Orthorhombic ScSn2TaO6 from first principles

This crystal was built from ScPb2TaO6 (Amm2; itself made from PbZrO3 by substitution) by rearranging the Sc and Ta atoms into a pattern of space group Pmm2, then replacing Pb by Sn.

The geometry is from PBEsol (VASP, 520 eV cutoff) under symmetry constraints. Values from the machine-learned potential SevenNet-0 follow a separate relaxation.

Computing times, on virtual CPUs of a shared server
Method | k-points | One run
PBEsol (VASP) | 7×5×5 | 3.1 min on 1 CPU
SevenNet-0 | n/a | under 1 s on 1 CPU
One run is the wall time to compute the 10-atom cell from scratch, at fixed geometry with those k-points, plus any analysis of its bands, orbitals and charges, which differs between methods.

A machine-learned potential finds that this structure, once disturbed, distorts and gains at least 24 meV per atom.

The crystal is orthorhombic (Pmm2). Its primitive cell in POSCAR format:
ScSn2TaO6
1.0
-3.9851 0 0
0 -5.7868 0
0 0 5.8911
O Sc Ta Sn
6 1 1 2
Direct
0 0.7207 0.2908
0 0.2433 0.81
0 0.2793 0.2908
0 0.7567 0.81
0.5 0 0.5731
0.5 0.5 0.0535
0 0 0.4956
0 0.5 0.0143
0.5 0 0.9301
0.5 0.5 0.4458

Sc has 6 O at 2.02 to 2.33 Å; Ta has 6 O at 1.91 to 2.07 Å; Sn has 5 O at 2.10 to 2.54 Å.

Property | PBEsol | SevenNet-0
Band gap (eV) | 1.92 | n/a
Formation energy (eV/atom) | −2.401 | −2.353
Volume per atom (Å³) | 13.59 | 14.25
Harmonic-mean electron mass (m_e) | 0.334 | n/a
Harmonic-mean hole mass (m_e) | 0.52 | n/a

In PBEsol the gap is indirect; the valence edge is mainly O p and Sn s; the conduction edge is mainly Sn p.

At 0 K, SevenNet-0 finds it unstable, with imaginary vibration at the zone centre (down to 127i cm⁻¹).